Relaxed structures: AlP

Biaxial strain was applied to AlP in the (001) plane. Positive strain is tensile. The atoms and the rest of the lattice relaxed, so that the only stress is the imposed one.

AlP (F-43m), relaxed in PBE+D3 (Quantum ESPRESSO):
{"group": "F-43m", "cell": {"a": 5.477}, "sites": [["Al", "4a", 0, 0, 0], ["P", "4c", 0.25, 0.25, 0.25]]}

AlP (F-43m), relaxed in revPBE+D3 (SIESTA):
{"group": "F-43m", "cell": {"a": 5.469}, "sites": [["Al", "4a", 0, 0, 0], ["P", "4d", 0.25, 0.25, 0.75]]}

AlP (F-43m), -1% biaxial strain in the (001) plane, relaxed in PBEsol (GPAW):
{"group": "I-4m2", "cell": {"a": 3.834, "c": 5.532}, "sites": [["Al", "2a", 0, 0, 0], ["P", "2c", 0, 0.5, 0.25]]}

AlP (F-43m), -1% biaxial strain in the (001) plane, relaxed in PBE+D3 (Quantum ESPRESSO):
{"group": "I-4m2", "cell": {"a": 3.834, "c": 5.532}, "sites": [["Al", "2a", 0, 0, 0], ["P", "2c", 0, 0.5, 0.25]]}

AlP (F-43m), -1% biaxial strain in the (001) plane, relaxed in r2SCAN (VASP):
{"group": "I-4m2", "cell": {"a": 3.831, "c": 5.525}, "sites": [["Al", "2a", 0, 0, 0], ["P", "2c", 0, 0.5, 0.25]]}

AlP (F-43m), -1% biaxial strain in the (001) plane, relaxed in revPBE+D3 (SIESTA):
{"group": "I-4m2", "cell": {"a": 3.829, "c": 5.524}, "sites": [["Al", "2a", 0, 0, 0], ["P", "2c", 0, 0.5, 0.25]]}

AlP (F-43m), -0.5% biaxial strain in the (001) plane, relaxed in PBEsol (GPAW):
{"group": "I-4m2", "cell": {"a": 3.853, "c": 5.504}, "sites": [["Al", "2a", 0, 0, 0], ["P", "2c", 0, 0.5, 0.25]]}

AlP (F-43m), -0.5% biaxial strain in the (001) plane, relaxed in PBE+D3 (Quantum ESPRESSO):
{"group": "I-4m2", "cell": {"a": 3.853, "c": 5.504}, "sites": [["Al", "2a", 0, 0, 0], ["P", "2c", 0, 0.5, 0.25]]}

AlP (F-43m), -0.5% biaxial strain in the (001) plane, relaxed in r2SCAN (VASP):
{"group": "I-4m2", "cell": {"a": 3.85, "c": 5.499}, "sites": [["Al", "2a", 0, 0, 0], ["P", "2c", 0, 0.5, 0.25]]}

AlP (F-43m), -0.5% biaxial strain in the (001) plane, relaxed in revPBE+D3 (SIESTA):
{"group": "I-4m2", "cell": {"a": 3.848, "c": 5.497}, "sites": [["Al", "2a", 0, 0, 0], ["P", "2c", 0, 0.5, 0.25]]}

AlP (F-43m), +0.5% biaxial strain in the (001) plane, relaxed in PBEsol (GPAW):
{"group": "I-4m2", "cell": {"a": 3.892, "c": 5.448}, "sites": [["Al", "2a", 0, 0, 0], ["P", "2c", 0, 0.5, 0.25]]}

AlP (F-43m), +0.5% biaxial strain in the (001) plane, relaxed in PBE+D3 (Quantum ESPRESSO):
{"group": "I-4m2", "cell": {"a": 3.892, "c": 5.449}, "sites": [["Al", "2a", 0, 0, 0], ["P", "2d", 0, 0.5, 0.75]]}

AlP (F-43m), +0.5% biaxial strain in the (001) plane, relaxed in r2SCAN (VASP):
{"group": "I-4m2", "cell": {"a": 3.889, "c": 5.446}, "sites": [["Al", "2a", 0, 0, 0], ["P", "2c", 0, 0.5, 0.25]]}

AlP (F-43m), +0.5% biaxial strain in the (001) plane, relaxed in revPBE+D3 (SIESTA):
{"group": "I-4m2", "cell": {"a": 3.887, "c": 5.441}, "sites": [["Al", "2a", 0, 0, 0], ["P", "2c", 0, 0.5, 0.25]]}

AlP (F-43m), +1% biaxial strain in the (001) plane, relaxed in PBEsol (GPAW):
{"group": "I-4m2", "cell": {"a": 3.911, "c": 5.419}, "sites": [["Al", "2a", 0, 0, 0], ["P", "2c", 0, 0.5, 0.25]]}

AlP (F-43m), +1% biaxial strain in the (001) plane, relaxed in PBE+D3 (Quantum ESPRESSO):
{"group": "I-4m2", "cell": {"a": 3.912, "c": 5.421}, "sites": [["Al", "2a", 0, 0, 0], ["P", "2d", 0, 0.5, 0.75]]}

AlP (F-43m), +1% biaxial strain in the (001) plane, relaxed in r2SCAN (VASP):
{"group": "I-4m2", "cell": {"a": 3.908, "c": 5.418}, "sites": [["Al", "2a", 0, 0, 0], ["P", "2c", 0, 0.5, 0.25]]}

AlP (F-43m), +1% biaxial strain in the (001) plane, relaxed in revPBE+D3 (SIESTA):
{"group": "I-4m2", "cell": {"a": 3.906, "c": 5.413}, "sites": [["Al", "2a", 0, 0, 0], ["P", "2c", 0, 0.5, 0.25]]}

AlP (F-43m), +1% biaxial strain in the (001) plane, other dimensions held, relaxed in PBEsol (GPAW):
{"group": "I-4m2", "cell": {"a": 3.911, "c": 5.476}, "sites": [["Al", "2a", 0, 0, 0], ["P", "2c", 0, 0.5, 0.25]]}

AlP (F-43m), +1% biaxial strain in the (001) plane, other dimensions held, relaxed in PBE+D3 (Quantum ESPRESSO):
{"group": "I-4m2", "cell": {"a": 3.912, "c": 5.477}, "sites": [["Al", "2a", 0, 0, 0], ["P", "2d", 0, 0.5, 0.75]]}

AlP (F-43m), +1% biaxial strain in the (001) plane, other dimensions held, relaxed in r2SCAN (VASP):
{"group": "I-4m2", "cell": {"a": 3.908, "c": 5.472}, "sites": [["Al", "2a", 0, 0, 0], ["P", "2c", 0, 0.5, 0.25]]}

AlP (F-43m), +1% biaxial strain in the (001) plane, other dimensions held, relaxed in revPBE+D3 (SIESTA):
{"group": "I-4m2", "cell": {"a": 3.906, "c": 5.469}, "sites": [["Al", "2a", 0, 0, 0], ["P", "2c", 0, 0.5, 0.25]]}
